Relaxed structures: WB2

One point defect at a time was put into WB2: B vacancy (site 1 of 3); W vacancy. The perfect cell has 48 atoms. Its lattice was held, and the atoms relaxed.

A neutral B vacancy (site 1 of 3) in WB2 (P63/mmc), 48-atom cell, relaxed in PBE (GPAW):
{"group": "P3m1", "cell": {"a": 6.033, "c": 14.055}, "sites": [["B", "1a", 0, 0, 0.7464], ["B", "1a", 0, 0, 0.9772], ["B", "1b", "1/3", "2/3", 0.2498], ["B", "1b", "1/3", "2/3", 0.7455], ["B", "1c", "2/3", "1/3", 0.0228], ["B", "1c", "2/3", "1/3", 0.2495], ["B", "1c", "2/3", "1/3", 0.4766], ["B", "3d", 0.0004, 0.5002, 0.9773], ["B", "3d", 0.1665, 0.3331, 0.0227], ["B", "3d", 0.1667, 0.3335, 0.2503], ["B", "3d", 0.1676, 0.3351, 0.4768], ["B", "3d", 0.333, 0.1665, 0.2516], ["B", "3d", 0.3335, 0.1668, 0.749], ["B", "3d", 0.5003, 0.0006, 0.751], ["B", "3d", 0.5003, 0.0006, 0.523], ["W", "1a", 0, 0, 0.136], ["W", "1a", 0, 0, 0.3642], ["W", "1c", "2/3", "1/3", 0.6345], ["W", "1c", "2/3", "1/3", 0.8646], ["W", "3d", 0.0024, 0.5012, 0.365], ["W", "3d", 0.1669, 0.3337, 0.8644], ["W", "3d", 0.1697, 0.3394, 0.6368], ["W", "3d", 0.5001, 0.0002, 0.1355]]}

A neutral W vacancy in WB2 (P63/mmc), 48-atom cell, relaxed in PBE (GPAW):
{"group": "P3m1", "cell": {"a": 6.033, "c": 14.055}, "sites": [["B", "1a", 0, 0, 0.5209], ["B", "1a", 0, 0, 0.749], ["B", "1a", 0, 0, 0.9829], ["B", "1b", "1/3", "2/3", 0.25], ["B", "1b", "1/3", "2/3", 0.7504], ["B", "1c", "2/3", "1/3", 0.0259], ["B", "1c", "2/3", "1/3", 0.2518], ["B", "1c", "2/3", "1/3", 0.4772], ["B", "3d", 0.0005, 0.5002, 0.7514], ["B", "3d", 0.0009, 0.5005, 0.9796], ["B", "3d", 0.1646, 0.3293, 0.2466], ["B", "3d", 0.1664, 0.3328, 0.0225], ["B", "3d", 0.1669, 0.3337, 0.476], ["B", "3d", 0.3254, 0.1627, 0.2439], ["B", "3d", 0.333, 0.1665, 0.7503], ["B", "3d", 0.5001, 0.0001, 0.5223], ["W", "1a", 0, 0, 0.3606], ["W", "1c", "2/3", "1/3", 0.6359], ["W", "1c", "2/3", "1/3", 0.8668], ["W", "3d", 0.0042, 0.5021, 0.3647], ["W", "3d", 0.1647, 0.3295, 0.8664], ["W", "3d", 0.167, 0.334, 0.6356], ["W", "3d", 0.5005, 0.001, 0.1385]]}
